Relaxed structures: InGa2P2As

Films of InGa2P2As with (100) faces were cut to different thicknesses. Each has the bulk's composition, and bare surfaces. Indices refer to the conventional cell of the ordered crystal (Imm2). The in-plane lattice was held at the bulk's, and all atoms relaxed.

InGa2P2As (Imm2), relaxed in PBE (Quantum ESPRESSO):
{"group": "Imm2", "cell": {"a": 4.036, "b": 12.177, "c": 5.739}, "sites": [["As", "2a", 0, 0, 0.2213], ["Ga", "4d", 0, 0.1739, 0.9953], ["In", "2b", 0, 0.5, 0.0126], ["P", "4d", 0, 0.3241, 0.2627]]}

The (100) surface of InGa2P2As (Imm2), 4.0 Å film, relaxed in PBE (Quantum ESPRESSO):
12
Lattice="5.7384 0 0 0 12.1769 0 0 0 15.0177" pbc="T T F"
As 1.798 6.088 6.163
P 1.576 2.138 6.33
P 1.576 10.039 6.33
In 2.613 0 7.246
Ga 2.674 4.024 7.202
Ga 2.674 8.153 7.202
Ga 5.543 2.064 7.816
In 5.482 6.088 7.772
Ga 5.543 10.113 7.816
P 4.446 3.951 8.688
P 4.446 8.226 8.688
As 4.667 0 8.855

The (100) surface of InGa2P2As (Imm2), 6.1 Å film, relaxed in PBE (Quantum ESPRESSO):
18
Lattice="5.7384 0 0 0 12.1769 0 0 0 17.0354" pbc="T T F"
As 1.56 6.088 6.137
P 1.354 2.182 6.345
P 1.354 9.995 6.345
In 2.599 0 6.784
Ga 2.687 4.041 6.887
Ga 2.687 8.136 6.887
As 4.639 0 8.518
Ga 0.268 2.113 8.518
P 4.435 3.973 8.518
In 0.207 6.088 8.518
P 4.435 8.204 8.518
Ga 0.268 10.064 8.518
Ga 2.687 4.041 10.148
Ga 2.687 8.136 10.148
In 2.599 0 10.251
P 1.354 2.182 10.69
P 1.354 9.995 10.69
As 1.56 6.088 10.898

The (100) surface of InGa2P2As (Imm2), 8.1 Å film, relaxed in PBE (Quantum ESPRESSO):
24
Lattice="5.7384 0 0 0 12.1769 0 0 0 19.0531" pbc="T T F"
As 1.593 6.088 6.12
P 1.344 2.188 6.336
P 1.344 9.989 6.336
In 2.533 0 6.882
Ga 2.635 4.034 7
Ga 2.635 8.143 7
Ga 0.163 2.11 8.41
In 0.093 6.088 8.352
Ga 0.163 10.066 8.41
As 4.577 0 8.521
P 4.372 3.962 8.595
P 4.372 8.215 8.595
P 1.502 2.126 10.458
As 1.707 6.088 10.532
P 1.502 10.05 10.458
Ga 3.033 3.978 10.643
Ga 3.033 8.199 10.643
In 2.963 0 10.701
Ga 5.504 2.054 12.053
Ga 5.504 10.123 12.053
In 5.402 6.088 12.171
P 4.213 3.9 12.717
P 4.213 8.277 12.717
As 4.462 0 12.933
